Relaxed structures: Ca3PdCu

In Ca3PdCu, every Pd atom was replaced by Rh or Pt. Each began in the structure of Ca3PdCu, and the atoms and the lattice relaxed within its symmetry.

Ca3PdCu (P21/m), relaxed in PBEsol (VASP):
{"group": "P2_1/m", "cell": {"a": 7.788, "b": 4.183, "c": 8.237, "beta": 110.95}, "sites": [["Ca", "2e", 0.0896, 0.75, 0.2271], ["Ca", "2e", 0.3146, 0.75, 0.9298], ["Ca", "2e", 0.3659, 0.25, 0.5932], ["Cu", "2e", 0.0483, 0.75, 0.5707], ["Pd", "2e", 0.3572, 0.25, 0.1956]]}

Ca3RhCu (P21/m), relaxed in PBEsol (VASP):
{"group": "P2_1/m", "cell": {"a": 7.63, "b": 4.226, "c": 8.028, "beta": 113.16}, "sites": [["Ca", "2e", 0.0843, 0.75, 0.2131], ["Ca", "2e", 0.3201, 0.75, 0.9315], ["Ca", "2e", 0.3761, 0.25, 0.593], ["Cu", "2e", 0.0451, 0.75, 0.5648], ["Rh", "2e", 0.3451, 0.25, 0.1862]]}

Ca3PtCu (P21/m), relaxed in PBEsol (VASP):
{"group": "P2_1/m", "cell": {"a": 7.726, "b": 4.204, "c": 8.089, "beta": 111.5}, "sites": [["Ca", "2e", 0.0895, 0.75, 0.2217], ["Ca", "2e", 0.3181, 0.75, 0.9286], ["Ca", "2e", 0.3718, 0.25, 0.5919], ["Cu", "2e", 0.0462, 0.75, 0.5677], ["Pt", "2e", 0.3546, 0.25, 0.1932]]}
